Relaxed structures: CdSnO3

In CdSnO3, a fraction x of the Cd atoms was replaced by Zn. Every composition used one cell of 10 atoms with 2 of these sites, and the atoms and the lattice relaxed.

CdSnO3 (R-3c), unstable to distortion according to a learned potential, relaxed in HSE06 (VASP):
{"group": "R-3c", "cell": {"a": 5.55, "c": 13.876}, "sites": [["Cd", "6a", 0, 0, 0.25], ["O", "18e", 0, 0.3934, 0.25], ["Sn", "6b", 0, 0, 0]]}

CdSnO3 (R-3c), unstable to distortion according to a learned potential, relaxed in PBEsol (GPAW):
{"group": "R-3c", "cell": {"a": 5.551, "c": 13.793}, "sites": [["Cd", "6a", 0, 0, 0.25], ["O", "18e", 0, 0.3894, 0.75], ["Sn", "6b", 0, 0, 0]]}

CdSnO3 (R-3c), unstable to distortion according to a learned potential, relaxed in PBEsol+U (VASP):
{"group": "R-3c", "cell": {"a": 5.572, "c": 13.818}, "sites": [["Cd", "6a", 0, 0, 0.25], ["O", "18e", 0, 0.3902, 0.75], ["Sn", "6b", 0, 0, 0]]}

ZnCdSn2O6 (R32), unstable to distortion according to a learned potential, relaxed in PBEsol (GPAW):
{"group": "R32", "cell": {"a": 5.432, "c": 13.914}, "sites": [["Cd", "3a", 0, 0, 0], ["O", "9d", 0, 0.6108, 0], ["O", "9e", 0, 0.3607, 0.5], ["Sn", "6c", 0, 0, 0.2492], ["Zn", "3b", 0, 0, 0.5]]}

ZnCdSn2O6 (R32), unstable to distortion according to a learned potential, relaxed in r2SCAN (VASP):
{"group": "R32", "cell": {"a": 5.444, "c": 13.967}, "sites": [["Cd", "3a", 0, 0, 0], ["O", "9d", 0, 0.6076, 0], ["O", "9e", 0, 0.3622, 0.5], ["Sn", "6c", 0, 0, 0.2493], ["Zn", "3b", 0, 0, 0.5]]}

ZnCdSn2O6 (R32), unstable to distortion according to a learned potential, relaxed in PBEsol+U (VASP):
{"group": "R32", "cell": {"a": 5.412, "c": 13.987}, "sites": [["Cd", "3b", 0, 0, 0.5], ["O", "9d", 0, 0.3516, 0], ["O", "9e", 0, 0.6094, 0.5], ["Sn", "6c", 0, 0, 0.2514], ["Zn", "3a", 0, 0, 0]]}

ZnSnO3 (R-3c), unstable to distortion according to a learned potential, relaxed in PBEsol (GPAW):
{"group": "R-3c", "cell": {"a": 5.313, "c": 13.996}, "sites": [["O", "18e", 0, 0.3603, 0.75], ["Sn", "6b", 0, 0, 0], ["Zn", "6a", 0, 0, 0.25]]}

ZnSnO3 (R-3c), unstable to distortion according to a learned potential, relaxed in r2SCAN (VASP):
{"group": "R-3c", "cell": {"a": 5.317, "c": 14.048}, "sites": [["O", "18e", 0, 0.3612, 0.25], ["Sn", "6b", 0, 0, 0], ["Zn", "6a", 0, 0, 0.25]]}

ZnSnO3 (R-3c), unstable to distortion according to a learned potential, relaxed in PBEsol+U (VASP):
{"group": "R-3c", "cell": {"a": 5.25, "c": 14.083}, "sites": [["O", "18e", 0, 0.3511, 0.25], ["Sn", "6b", 0, 0, 0], ["Zn", "6a", 0, 0, 0.25]]}
